Relaxed structures: Al2PAs

In Al2PAs, one Al atom in 14 (next to 1 As and 3 P) was replaced by Ga or Sn. All runs used one cell of 28 atoms, in which the atoms and the lattice relaxed.

Ga substituting for Al (next to 1 As and 3 P) in Al2PAs (R3m), 1 in 14, relaxed in PBEsol (VASP):
{"group": "R3", "cell": {"a": 10.425, "c": 19.312}, "sites": [["Al", "3a", 0, 0, 0.1403], ["Al", "9b", 0.0475, 0.8097, 0.8069], ["Al", "9b", 0.0479, 0.8095, 0.312], ["Al", "9b", 0.1427, 0.4284, 0.1403], ["Al", "9b", 0.1428, 0.4283, 0.6455], ["As", "3a", 0, 0, 0.5181], ["As", "9b", 0.0475, 0.8094, 0.1848], ["As", "9b", 0.1428, 0.4286, 0.5183], ["Ga", "3a", 0, 0, 0.6451], ["P", "3a", 0, 0, 0.0176], ["P", "9b", 0.0475, 0.8099, 0.6842], ["P", "9b", 0.1431, 0.4286, 0.0176]]}

Sn substituting for Al (next to 1 As and 3 P) in Al2PAs (R3m), 1 in 14, relaxed in PBEsol (VASP):
{"group": "R3", "cell": {"a": 10.507, "c": 19.329}, "sites": [["Al", "3a", 0, 0, 0.5689], ["Al", "9b", 0.0436, 0.8106, 0.7412], ["Al", "9b", 0.0486, 0.808, 0.237], ["Al", "9b", 0.1396, 0.4242, 0.5683], ["Al", "9b", 0.1428, 0.4338, 0.073], ["As", "3a", 0, 0, 0.9393], ["As", "9b", 0.0481, 0.8109, 0.6142], ["As", "9b", 0.1438, 0.4293, 0.9459], ["P", "3a", 0, 0, 0.4462], ["P", "9b", 0.0527, 0.796, 0.1145], ["P", "9b", 0.1405, 0.4292, 0.4459], ["Sn", "3a", 0, 0, 0.0756]]}
